Relaxed structures: Ge5Si

Biaxial strain was applied to Ge5Si in the (0001) plane. Positive strain is tensile. The atoms and the rest of the lattice relaxed, so that the only stress is the imposed one.

Ge5Si (P-3m1), relaxed in r2SCAN (VASP):
{"group": "P-3m1", "cell": {"a": 3.963, "c": 19.645}, "sites": [["Ge", "2d", "1/3", "2/3", 0.1846], ["Ge", "2d", "1/3", "2/3", 0.3103], ["Ge", "2d", "1/3", "2/3", 0.5214], ["Ge", "2d", "1/3", "2/3", 0.6469], ["Ge", "2d", "1/3", "2/3", 0.9782], ["Si", "2d", "1/3", "2/3", 0.8554]]}

Ge5Si (P-3m1), relaxed in PBEsol (GPAW):
{"group": "P-3m1", "cell": {"a": 3.976, "c": 19.655}, "sites": [["Ge", "2d", "1/3", "2/3", 0.1843], ["Ge", "2d", "1/3", "2/3", 0.3101], ["Ge", "2d", "1/3", "2/3", 0.5215], ["Ge", "2d", "1/3", "2/3", 0.6471], ["Ge", "2d", "1/3", "2/3", 0.9784], ["Si", "2d", "1/3", "2/3", 0.8554]]}

Ge5Si (P-3m1), relaxed in LDA (VASP):
{"group": "P-3m1", "cell": {"a": 3.954, "c": 19.553}, "sites": [["Ge", "2d", "1/3", "2/3", 0.1843], ["Ge", "2d", "1/3", "2/3", 0.3101], ["Ge", "2d", "1/3", "2/3", 0.5215], ["Ge", "2d", "1/3", "2/3", 0.6471], ["Ge", "2d", "1/3", "2/3", 0.9783], ["Si", "2d", "1/3", "2/3", 0.8554]]}

Ge5Si (P-3m1), relaxed in SCAN (GPAW):
{"group": "P-3m1", "cell": {"a": 3.962, "c": 19.643}, "sites": [["Ge", "2d", "1/3", "2/3", 0.1847], ["Ge", "2d", "1/3", "2/3", 0.3103], ["Ge", "2d", "1/3", "2/3", 0.5213], ["Ge", "2d", "1/3", "2/3", 0.6468], ["Ge", "2d", "1/3", "2/3", 0.9782], ["Si", "2d", "1/3", "2/3", 0.8553]]}

Ge5Si (P-3m1), -1% biaxial strain in the (0001) plane, relaxed in r2SCAN (VASP):
{"group": "P-3m1", "cell": {"a": 3.924, "c": 19.696}, "sites": [["Ge", "2d", "1/3", "2/3", 0.1848], ["Ge", "2d", "1/3", "2/3", 0.31], ["Ge", "2d", "1/3", "2/3", 0.5217], ["Ge", "2d", "1/3", "2/3", 0.6466], ["Ge", "2d", "1/3", "2/3", 0.9779], ["Si", "2d", "1/3", "2/3", 0.8557]]}

Ge5Si (P-3m1), -1% biaxial strain in the (0001) plane, relaxed in PBEsol (GPAW):
{"group": "P-3m1", "cell": {"a": 3.936, "c": 19.723}, "sites": [["Ge", "2d", "1/3", "2/3", 0.1847], ["Ge", "2d", "1/3", "2/3", 0.3098], ["Ge", "2d", "1/3", "2/3", 0.5217], ["Ge", "2d", "1/3", "2/3", 0.6468], ["Ge", "2d", "1/3", "2/3", 0.978], ["Si", "2d", "1/3", "2/3", 0.8557]]}

Ge5Si (P-3m1), -1% biaxial strain in the (0001) plane, relaxed in SCAN (GPAW):
{"group": "P-3m1", "cell": {"a": 3.923, "c": 19.696}, "sites": [["Ge", "2d", "1/3", "2/3", 0.185], ["Ge", "2d", "1/3", "2/3", 0.31], ["Ge", "2d", "1/3", "2/3", 0.5216], ["Ge", "2d", "1/3", "2/3", 0.6466], ["Ge", "2d", "1/3", "2/3", 0.978], ["Si", "2d", "1/3", "2/3", 0.8555]]}

Ge5Si (P-3m1), -1% biaxial strain in the (0001) plane, relaxed in LDA (CP2K):
{"group": "P-3m1", "cell": {"a": 3.87, "c": 19.432}, "sites": [["Ge", "2d", "1/3", "2/3", 0.1853], ["Ge", "2d", "1/3", "2/3", 0.3103], ["Ge", "2d", "1/3", "2/3", 0.5216], ["Ge", "2d", "1/3", "2/3", 0.6465], ["Ge", "2d", "1/3", "2/3", 0.9781], ["Si", "2d", "1/3", "2/3", 0.8555]]}

Ge5Si (P-3m1), -2% biaxial strain in the (0001) plane, relaxed in r2SCAN (VASP):
{"group": "P-3m1", "cell": {"a": 3.884, "c": 19.751}, "sites": [["Ge", "2d", "1/3", "2/3", 0.1851], ["Ge", "2d", "1/3", "2/3", 0.3096], ["Ge", "2d", "1/3", "2/3", 0.522], ["Ge", "2d", "1/3", "2/3", 0.6463], ["Ge", "2d", "1/3", "2/3", 0.9776], ["Si", "2d", "1/3", "2/3", 0.8559]]}

Ge5Si (P-3m1), -2% biaxial strain in the (0001) plane, relaxed in PBEsol (GPAW):
{"group": "P-3m1", "cell": {"a": 3.896, "c": 19.823}, "sites": [["Ge", "2d", "1/3", "2/3", 0.185], ["Ge", "2d", "1/3", "2/3", 0.3094], ["Ge", "2d", "1/3", "2/3", 0.5222], ["Ge", "2d", "1/3", "2/3", 0.6462], ["Ge", "2d", "1/3", "2/3", 0.9776], ["Si", "2d", "1/3", "2/3", 0.8562]]}

Ge5Si (P-3m1), -2% biaxial strain in the (0001) plane, relaxed in SCAN (GPAW):
{"group": "P-3m1", "cell": {"a": 3.883, "c": 19.753}, "sites": [["Ge", "2d", "1/3", "2/3", 0.1853], ["Ge", "2d", "1/3", "2/3", 0.3096], ["Ge", "2d", "1/3", "2/3", 0.522], ["Ge", "2d", "1/3", "2/3", 0.6463], ["Ge", "2d", "1/3", "2/3", 0.9776], ["Si", "2d", "1/3", "2/3", 0.8558]]}

Ge5Si (P-3m1), -2% biaxial strain in the (0001) plane, relaxed in LDA (CP2K):
{"group": "P-3m1", "cell": {"a": 3.831, "c": 19.492}, "sites": [["Ge", "2d", "1/3", "2/3", 0.1856], ["Ge", "2d", "1/3", "2/3", 0.31], ["Ge", "2d", "1/3", "2/3", 0.5219], ["Ge", "2d", "1/3", "2/3", 0.6462], ["Ge", "2d", "1/3", "2/3", 0.9778], ["Si", "2d", "1/3", "2/3", 0.8558]]}

Ge5Si (P-3m1), -3% biaxial strain in the (0001) plane, relaxed in r2SCAN (VASP):
{"group": "P-3m1", "cell": {"a": 3.844, "c": 19.809}, "sites": [["Ge", "2d", "1/3", "2/3", 0.1854], ["Ge", "2d", "1/3", "2/3", 0.3092], ["Ge", "2d", "1/3", "2/3", 0.5223], ["Ge", "2d", "1/3", "2/3", 0.6461], ["Ge", "2d", "1/3", "2/3", 0.9773], ["Si", "2d", "1/3", "2/3", 0.8562]]}

Ge5Si (P-3m1), -3% biaxial strain in the (0001) plane, relaxed in PBEsol (GPAW):
{"group": "P-3m1", "cell": {"a": 3.857, "c": 19.897}, "sites": [["Ge", "2d", "1/3", "2/3", 0.1853], ["Ge", "2d", "1/3", "2/3", 0.309], ["Ge", "2d", "1/3", "2/3", 0.5226], ["Ge", "2d", "1/3", "2/3", 0.6458], ["Ge", "2d", "1/3", "2/3", 0.9772], ["Si", "2d", "1/3", "2/3", 0.8565]]}

Ge5Si (P-3m1), -3% biaxial strain in the (0001) plane, relaxed in LDA (VASP):
{"group": "P-3m1", "cell": {"a": 3.835, "c": 19.794}, "sites": [["Ge", "2d", "1/3", "2/3", 0.1853], ["Ge", "2d", "1/3", "2/3", 0.309], ["Ge", "2d", "1/3", "2/3", 0.5226], ["Ge", "2d", "1/3", "2/3", 0.6458], ["Ge", "2d", "1/3", "2/3", 0.9772], ["Si", "2d", "1/3", "2/3", 0.8565]]}

Ge5Si (P-3m1), -3% biaxial strain in the (0001) plane, relaxed in SCAN (GPAW):
{"group": "P-3m1", "cell": {"a": 3.844, "c": 19.815}, "sites": [["Ge", "2d", "1/3", "2/3", 0.1856], ["Ge", "2d", "1/3", "2/3", 0.3093], ["Ge", "2d", "1/3", "2/3", 0.5223], ["Ge", "2d", "1/3", "2/3", 0.6461], ["Ge", "2d", "1/3", "2/3", 0.9773], ["Si", "2d", "1/3", "2/3", 0.856]]}

Ge5Si (P-3m1), -3% biaxial strain in the (0001) plane, other dimensions held, relaxed in r2SCAN (VASP):
{"group": "P-3m1", "cell": {"a": 3.844, "c": 19.645}, "sites": [["Ge", "2d", "1/3", "2/3", 0.1853], ["Ge", "2d", "1/3", "2/3", 0.3094], ["Ge", "2d", "1/3", "2/3", 0.5222], ["Ge", "2d", "1/3", "2/3", 0.6462], ["Ge", "2d", "1/3", "2/3", 0.9774], ["Si", "2d", "1/3", "2/3", 0.856]]}

Ge5Si (P-3m1), -3% biaxial strain in the (0001) plane, other dimensions held, relaxed in PBEsol (GPAW):
{"group": "P-3m1", "cell": {"a": 3.857, "c": 19.655}, "sites": [["Ge", "2d", "1/3", "2/3", 0.1851], ["Ge", "2d", "1/3", "2/3", 0.3093], ["Ge", "2d", "1/3", "2/3", 0.5223], ["Ge", "2d", "1/3", "2/3", 0.6461], ["Ge", "2d", "1/3", "2/3", 0.9775], ["Si", "2d", "1/3", "2/3", 0.8562]]}

Ge5Si (P-3m1), -3% biaxial strain in the (0001) plane, other dimensions held, relaxed in SCAN (GPAW):
{"group": "P-3m1", "cell": {"a": 3.844, "c": 19.643}, "sites": [["Ge", "2d", "1/3", "2/3", 0.1854], ["Ge", "2d", "1/3", "2/3", 0.3094], ["Ge", "2d", "1/3", "2/3", 0.5222], ["Ge", "2d", "1/3", "2/3", 0.6462], ["Ge", "2d", "1/3", "2/3", 0.9774], ["Si", "2d", "1/3", "2/3", 0.8559]]}

Ge5Si (P-3m1), -3% biaxial strain in the (0001) plane, other dimensions held, relaxed in LDA (CP2K):
{"group": "P-3m1", "cell": {"a": 3.792, "c": 19.381}, "sites": [["Ge", "2d", "1/3", "2/3", 0.1857], ["Ge", "2d", "1/3", "2/3", 0.3097], ["Ge", "2d", "1/3", "2/3", 0.5222], ["Ge", "2d", "1/3", "2/3", 0.6459], ["Ge", "2d", "1/3", "2/3", 0.9776], ["Si", "2d", "1/3", "2/3", 0.856]]}
